Ta3NbS8 (C2/m)

The starting structure is that of TaS2 (R-3m), with 1/4 of the Ta replaced by Nb in one ordered arrangement.

PBE+D3(BJ): plane-wave DFT (VASP), gave the structure

Computing times, on virtual CPUs of a shared server
Method | k-points | One run
PBE+D3(BJ) (VASP) | 9×5×9 | 3.5 min on 6 CPUs
r2SCAN+rVV10 (VASP) | 9×5×9 | 5.3 min on 12 CPUs
One run is the wall time to compute the 12-atom cell from scratch, at fixed geometry with those k-points, plus any analysis of its bands, orbitals and charges, which differs between methods.

The density of states is a broadened average over interpolated bands, and can be 20% or more from the value at the Fermi level itself. The formation energy's elemental references include the S8 molecule. The k-mesh alone can make changes of about 3% in the density of states, so its trend here is hardly resolved.

Monoclinic, C2/m (No. 12), with a = 23.862 Å, b = 3.329 Å, c = 5.763 Å, β = 94.4°
S 4i (0.6850, 0, 0.063), 4i (0.0651, 0, 0.189), 4i (0.1851, 0, 0.562), 4i (0.4350, 0, 0.314)
Nb 2b (0, 1/2, 0)
Ta 4i (1/4, 0, 0.250), 2c (0, 0, 1/2)

Property | PBE+D3(BJ)
Formation energy (eV/atom) | −1.140
Density of states within 0.4 eV of E_F (states/eV per atom) | 0.45